Hf2ZrSnS7Te (Pm)

Hf2ZrSnS7Te was modelled from Hf2Zr2S7Te (Cm; itself made from HfS2 by substitution) by making a 2 + 2 superlattice of Zr and Sn (100) planes (on the ordered crystal's own axes).

VASP relaxed the cell in r2SCAN+D3(BJ), with PBE PAW potentials (S, Zr_sv, Sn_d, Te, Hf_pv), a 450 eV cutoff, Gaussian smearing of 0.1 eV. A copy was also relaxed with rev-vdW-DF2 (VASP).

Computing times, on virtual CPUs of a shared Intel Xeon server
Method | k-points | One run
r2SCAN+D3(BJ) (VASP) | 9×6×2 | 5.6 min on 16 CPUs
rev-vdW-DF2 (VASP) | 9×6×2 | 3.5 min on 16 CPUs
One run is the wall time to compute the 24-atom cell from scratch, at fixed geometry with those k-points, plus any analysis of its bands, orbitals and charges, which differs between methods.

The formation energy's elemental references include the S8 molecule. The density of states is a broadened average over interpolated bands, and can be 20% or more from the value at the Fermi level itself.

The crystal is monoclinic (Pm). Its primitive cell in POSCAR format:
Hf2ZrSnS7Te
1.0
0 -3.6578 0
-6.4327 0 0.0044
0.0687 0 -24.4057
S Sn Zr Te Hf
14 2 2 2 4
Direct
0.5 0.8358 0.6894
0 0.3414 0.1869
0 0.6659 0.5685
0.5 0.1631 0.0649
0 0.3268 0.6884
0.5 0.8309 0.1863
0.5 0.161 0.5627
0 0.6781 0.0636
0 0.3317 0.9486
0.5 0.8053 0.447
0.5 0.1664 0.8054
0 0.6644 0.3046
0 0.6701 0.805
0.5 0.1679 0.3041
0 0.998 0.5004
0 0.0015 0.2446
0.5 0.4967 0.0077
0.5 0.4998 0.7465
0.5 0.8329 0.9289
0 0.3446 0.4297
0.5 0.5066 0.5151
0 0.0095 0.0082
0 0.0004 0.7473
0.5 0.5014 0.2462

Property | Method and value
Formation energy (eV/atom) | r2SCAN+D3(BJ) gives −1.423, rev-vdW-DF2 gives −1.290
Volume per atom (Å³) | r2SCAN+D3(BJ) gives 23.93, rev-vdW-DF2 gives 23.74
Density of states within 0.4 eV of E_F (states/eV per atom) | r2SCAN+D3(BJ) gives 0.08, rev-vdW-DF2 gives 0.12

It has no band gap in r2SCAN+D3(BJ), and the states at the Fermi level are mainly Hf d, S p and Sn s.